Relaxed structures: Cd3ZnTe4

In Cd3ZnTe4, one Cd atom in 12 (site 1 of 2) was replaced by Ga, Sb or Hg. All runs used one cell of 32 atoms, in which the atoms and the lattice relaxed.

Ga substituting for Cd (site 1 of 2) in Cd3ZnTe4 (I-42m), 1 in 12, relaxed in r2SCAN (VASP):
{"group": "I-4m2", "cell": {"a": 9.129, "c": 25.665}, "sites": [["Cd", "2b", 0, 0, 0.5], ["Cd", "2c", 0, 0.5, 0.25], ["Cd", "2d", 0, 0.5, 0.75], ["Cd", "16j", 0.2488, 0.2496, 0.8752], ["Ga", "2a", 0, 0, 0], ["Te", "8i", 0, 0.2372, 0.1901], ["Te", "8i", 0, 0.2382, 0.6898], ["Te", "8i", 0, 0.2605, 0.9417], ["Te", "8i", 0, 0.2619, 0.4399], ["Zn", "4e", 0, 0, 0.2506], ["Zn", "4f", 0, 0.5, 0.0006]]}

Ga substituting for Cd (site 1 of 2) in Cd3ZnTe4 (I-42m), 1 in 12, relaxed in PBEsol (VASP):
{"group": "I-4m2", "cell": {"a": 9.049, "c": 25.427}, "sites": [["Cd", "2b", 0, 0, 0.5], ["Cd", "2c", 0, 0.5, 0.25], ["Cd", "2d", 0, 0.5, 0.75], ["Cd", "16j", 0.249, 0.2495, 0.8752], ["Ga", "2a", 0, 0, 0], ["Te", "8i", 0, 0.2376, 0.1901], ["Te", "8i", 0, 0.2386, 0.6897], ["Te", "8i", 0, 0.2598, 0.9416], ["Te", "8i", 0, 0.2616, 0.4399], ["Zn", "4e", 0, 0, 0.2505], ["Zn", "4f", 0, 0.5, 0.0005]]}

Sb substituting for Cd (site 1 of 2) in Cd3ZnTe4 (I-42m), 1 in 12, spin-polarized, relaxed in r2SCAN (VASP):
{"group": "I-4m2", "cell": {"a": 9.27, "c": 25.335}, "sites": [["Cd", "2b", 0, 0, 0.5], ["Cd", "2c", 0, 0.5, 0.25], ["Cd", "2d", 0, 0.5, 0.75], ["Cd", "16j", 0.2474, 0.2493, 0.6257], ["Sb", "2a", 0, 0, 0], ["Te", "8i", 0, 0.2362, 0.6917], ["Te", "8i", 0, 0.2383, 0.1891], ["Te", "8i", 0, 0.26, 0.4391], ["Te", "8i", 0, 0.2813, 0.9385], ["Zn", "4e", 0, 0, 0.2483], ["Zn", "4f", 0, 0.5, 0.0038]]}

Sb substituting for Cd (site 1 of 2) in Cd3ZnTe4 (I-42m), 1 in 12, spin-polarized, relaxed in PBEsol (VASP):
{"group": "I-4m2", "cell": {"a": 9.153, "c": 25.276}, "sites": [["Cd", "2b", 0, 0, 0.5], ["Cd", "2c", 0, 0.5, 0.25], ["Cd", "2d", 0, 0.5, 0.75], ["Cd", "16j", 0.2478, 0.2482, 0.6261], ["Sb", "2a", 0, 0, 0], ["Te", "8i", 0, 0.2366, 0.6915], ["Te", "8i", 0, 0.2389, 0.1893], ["Te", "8i", 0, 0.2596, 0.4392], ["Te", "8i", 0, 0.2802, 0.9379], ["Zn", "4e", 0, 0, 0.2485], ["Zn", "4f", 0, 0.5, 0.0037]]}

Hg substituting for Cd (site 1 of 2) in Cd3ZnTe4 (I-42m), 1 in 12, relaxed in r2SCAN (VASP):
{"group": "I-4m2", "cell": {"a": 9.124, "c": 25.727}, "sites": [["Cd", "2b", 0, 0, 0.5], ["Cd", "2c", 0, 0.5, 0.25], ["Cd", "2d", 0, 0.5, 0.75], ["Cd", "16j", 0.25, 0.25, 0.625], ["Hg", "2a", 0, 0, 0], ["Te", "8i", 0, 0.2376, 0.6902], ["Te", "8i", 0, 0.2377, 0.1901], ["Te", "8i", 0, 0.2621, 0.44], ["Te", "8i", 0, 0.2634, 0.94], ["Zn", "4e", 0, 0, 0.2499], ["Zn", "4f", 0, 0.5, 0.0004]]}

Hg substituting for Cd (site 1 of 2) in Cd3ZnTe4 (I-42m), 1 in 12, relaxed in PBEsol (VASP):
{"group": "I-4m2", "cell": {"a": 9.041, "c": 25.487}, "sites": [["Cd", "2b", 0, 0, 0.5], ["Cd", "2c", 0, 0.5, 0.25], ["Cd", "2d", 0, 0.5, 0.75], ["Cd", "16j", 0.2498, 0.25, 0.375], ["Hg", "2a", 0, 0, 0], ["Te", "8i", 0, 0.2379, 0.6901], ["Te", "8i", 0, 0.2381, 0.19], ["Te", "8i", 0, 0.2619, 0.44], ["Te", "8i", 0, 0.2628, 0.9399], ["Zn", "4e", 0, 0, 0.2499], ["Zn", "4f", 0, 0.5, 0.0002]]}
